Trigonal PbGe2SiTe5 from first principles

PbGe2SiTe5 was derived from PbGe2SnTe5 (P3m1; itself made from Ge2Sb2Te5 by substitution) by replacing Sn by Si.

We optimised the atoms and lattice with plane-wave rev-vdW-DF2 in VASP, keeping the symmetry.

Computing times, on virtual CPUs of a shared server
Method | k-points | One run
rev-vdW-DF2 (VASP) | 8×8×2 | not given
MS2 (GPAW) | 8×8×2 | 3.3 min on 4 CPUs
One run is the wall time to compute the 9-atom cell from scratch, at fixed geometry with those k-points, plus any analysis of its bands, orbitals and charges, which differs between methods.

The density of states is a broadened average over interpolated bands, and can be 20% or more from the value at the Fermi level itself.

Method | Formation energy (eV/atom) | Volume per atom (Å³) | Density of states at E_F (states/eV per atom)
rev-vdW-DF2 | −0.062 | 28.65 | 0.45

It has no band gap in rev-vdW-DF2, and the states at the Fermi level are mainly Te p. With 11×11×3 k-points in place of 8×8×2, rev-vdW-DF2 gives a density of states at E_F of 0.49 states/eV per atom.

The crystal is trigonal, P3m1 (No. 156), with a = 4.148 Å, c = 17.305 Å. Its sites are Ge 1b (1/3, 2/3, 0.8900), 1c (2/3, 1/3, 0.0990); Si 1a (0, 0, 0.6848); Te 1a (0, 0, 0.9809), 1c (2/3, 1/3, 0.7796), 1b (1/3, 2/3, 0.1872), 1b (1/3, 2/3, 0.6004), 1c (2/3, 1/3, 0.4414); Pb 1a (0, 0, 0.3366).